Relaxed structures: SnSe2

In SnSe2, every Sn atom was replaced by Si or Hf. Each began in the structure of SnSe2, and the atoms and the lattice relaxed within its symmetry.

SiSe2 (P42/mnm), unstable to distortion according to a learned potential, relaxed in PBEsol (VASP):
{"group": "P4_2/mnm", "cell": {"a": 5.944, "c": 3.569}, "sites": [["Se", "4f", 0.192, 0.808, 0.5], ["Si", "2a", 0, 0, 0]]}

HfSe2 (P42/mnm), relaxed in PBEsol (VASP):
{"group": "P4_2/mnm", "cell": {"a": 6.336, "c": 3.775}, "sites": [["Hf", "2a", 0, 0, 0], ["Se", "4f", 0.2002, 0.7998, 0.5]]}
